Relaxed structures: PdTe

Biaxial strain was applied to PdTe in the (001) plane. Positive strain is tensile. The atoms and the rest of the lattice relaxed, so that the only stress is the imposed one.

PdTe (Fm-3m), relaxed in WC (GPAW):
{"group": "Fm-3m", "cell": {"a": 5.51}, "sites": [["Pd", "4a", 0, 0, 0], ["Te", "4b", 0, 0, 0.5]]}

PdTe (Fm-3m), relaxed in r2SCAN+rVV10 (VASP):
{"group": "Fm-3m", "cell": {"a": 5.55}, "sites": [["Pd", "4a", 0, 0, 0], ["Te", "4b", 0, 0, 0.5]]}

PdTe (Fm-3m), +0.5% biaxial strain in the (001) plane, relaxed in r2SCAN (VASP):
{"group": "I4/mmm", "cell": {"a": 3.959, "c": 5.557}, "sites": [["Pd", "2a", 0, 0, 0], ["Te", "2b", 0, 0, 0.5]]}

PdTe (Fm-3m), +0.5% biaxial strain in the (001) plane, relaxed in PBEsol (VASP):
{"group": "I4/mmm", "cell": {"a": 3.913, "c": 5.492}, "sites": [["Pd", "2a", 0, 0, 0], ["Te", "2b", 0, 0, 0.5]]}

PdTe (Fm-3m), +0.5% biaxial strain in the (001) plane, relaxed in r2SCAN+rVV10 (VASP):
{"group": "I4/mmm", "cell": {"a": 3.944, "c": 5.536}, "sites": [["Pd", "2a", 0, 0, 0], ["Te", "2b", 0, 0, 0.5]]}

PdTe (Fm-3m), +0.5% biaxial strain in the (001) plane, relaxed in optB88-vdW (CP2K):
{"group": "I4/mmm", "cell": {"a": 4.028, "c": 5.656}, "sites": [["Pd", "2a", 0, 0, 0], ["Te", "2b", 0, 0, 0.5]]}

PdTe (Fm-3m), +1% biaxial strain in the (001) plane, relaxed in r2SCAN (VASP):
{"group": "I4/mmm", "cell": {"a": 3.978, "c": 5.544}, "sites": [["Pd", "2a", 0, 0, 0], ["Te", "2b", 0, 0, 0.5]]}

PdTe (Fm-3m), +1% biaxial strain in the (001) plane, relaxed in PBEsol (VASP):
{"group": "I4/mmm", "cell": {"a": 3.932, "c": 5.479}, "sites": [["Pd", "2a", 0, 0, 0], ["Te", "2b", 0, 0, 0.5]]}

PdTe (Fm-3m), +1% biaxial strain in the (001) plane, relaxed in r2SCAN+rVV10 (VASP):
{"group": "I4/mmm", "cell": {"a": 3.963, "c": 5.524}, "sites": [["Pd", "2a", 0, 0, 0], ["Te", "2b", 0, 0, 0.5]]}

PdTe (Fm-3m), +1% biaxial strain in the (001) plane, relaxed in optB88-vdW (CP2K):
{"group": "I4/mmm", "cell": {"a": 4.048, "c": 5.645}, "sites": [["Pd", "2a", 0, 0, 0], ["Te", "2b", 0, 0, 0.5]]}

PdTe (Fm-3m), +1.5% biaxial strain in the (001) plane, relaxed in r2SCAN (VASP):
{"group": "I4/mmm", "cell": {"a": 3.998, "c": 5.531}, "sites": [["Pd", "2a", 0, 0, 0], ["Te", "2b", 0, 0, 0.5]]}

PdTe (Fm-3m), +1.5% biaxial strain in the (001) plane, relaxed in PBEsol (VASP):
{"group": "I4/mmm", "cell": {"a": 3.952, "c": 5.467}, "sites": [["Pd", "2a", 0, 0, 0], ["Te", "2b", 0, 0, 0.5]]}

PdTe (Fm-3m), +1.5% biaxial strain in the (001) plane, relaxed in WC (GPAW):
{"group": "I4/mmm", "cell": {"a": 3.955, "c": 5.471}, "sites": [["Pd", "2a", 0, 0, 0], ["Te", "2b", 0, 0, 0.5]]}

PdTe (Fm-3m), +1.5% biaxial strain in the (001) plane, relaxed in r2SCAN+rVV10 (VASP):
{"group": "I4/mmm", "cell": {"a": 3.983, "c": 5.511}, "sites": [["Pd", "2a", 0, 0, 0], ["Te", "2b", 0, 0, 0.5]]}

PdTe (Fm-3m), +1.5% biaxial strain in the (001) plane, relaxed in optB88-vdW (CP2K):
{"group": "I4/mmm", "cell": {"a": 4.068, "c": 5.633}, "sites": [["Pd", "2a", 0, 0, 0], ["Te", "2b", 0, 0, 0.5]]}

PdTe (Fm-3m), +1.5% biaxial strain in the (001) plane, other dimensions held, relaxed in r2SCAN (VASP):
{"group": "I4/mmm", "cell": {"a": 3.998, "c": 5.571}, "sites": [["Pd", "2a", 0, 0, 0], ["Te", "2b", 0, 0, 0.5]]}

PdTe (Fm-3m), +1.5% biaxial strain in the (001) plane, other dimensions held, relaxed in PBEsol (VASP):
{"group": "I4/mmm", "cell": {"a": 3.952, "c": 5.506}, "sites": [["Pd", "2a", 0, 0, 0], ["Te", "2b", 0, 0, 0.5]]}

PdTe (Fm-3m), +1.5% biaxial strain in the (001) plane, other dimensions held, relaxed in r2SCAN+rVV10 (VASP):
{"group": "I4/mmm", "cell": {"a": 3.983, "c": 5.55}, "sites": [["Pd", "2a", 0, 0, 0], ["Te", "2b", 0, 0, 0.5]]}

PdTe (Fm-3m), +1.5% biaxial strain in the (001) plane, other dimensions held, relaxed in optB88-vdW (CP2K):
{"group": "I4/mmm", "cell": {"a": 4.068, "c": 5.669}, "sites": [["Pd", "2a", 0, 0, 0], ["Te", "2b", 0, 0, 0.5]]}
